Crystal record: Cs2Sn2Br3I3 (Pmmm)

This crystal was modelled from Cs2Pb2Br3I3 (Pmmm; itself made from CsPbI3 by substitution) by replacing Pb by Sn.

How was it computed?
Structure relaxed by PBEsol in a DFT program. Relaxed separately: the machine-learned potential MACE-MPA-0 and r2SCAN.

Computing times, on virtual CPUs of a shared Intel Xeon (Granite Rapids) server
Method | k-points | One run
PBEsol | 5×5×2 | 52 s on 1 CPU
r2SCAN | 5×5×2 | 2.3 min on 1 CPU
MACE-MPA-0 | n/a | under 1 s on 1 CPU
One run is the wall time to compute the 10-atom cell from scratch, at fixed geometry with those k-points, plus any analysis of its bands, orbitals and charges, which differs between methods.

A machine-learned potential finds that this structure, once disturbed, distorts and gains at least 16 meV per atom. Spin-orbit coupling is left out of the properties listed below, though the crystal holds I. The formation energy's elemental references include the Br2 molecule and the I2 molecule.

Where are the atoms?
The crystal is orthorhombic (Pmmm). Its primitive cell in extended XYZ format, in Å:
10
Lattice="5.9672 0 0 0 5.7307 0 0 0 12.3566" pbc="T T T"
Br 0 2.865 0
Br 0 2.865 6.178
Br 2.984 0 6.178
I 0 0 9.255
I 2.984 0 0
I 0 0 3.101
Cs 2.984 2.865 9.134
Cs 2.984 2.865 3.223
Sn 0 0 0
Sn 0 0 6.178

What does the calculation predict?
Band gap (eV): PBEsol gives 0.00, r2SCAN gives 0.33
Formation energy (eV/atom): PBEsol gives −1.233, MACE-MPA-0 gives −1.243, r2SCAN gives −1.323
Volume per atom (Å³): PBEsol gives 42.25, MACE-MPA-0 gives 45.24, r2SCAN gives 43.94
Bulk modulus (GPa): PBEsol gives 20, MACE-MPA-0 gives 18
Highest TO phonon at Γ (cm⁻¹): PBEsol gives 114, MACE-MPA-0 gives 116

It has no band gap in PBEsol.

What is known of its stability?
At 0 K, PBEsol finds it unstable, with imaginary vibration at the zone centre (down to 31i cm⁻¹).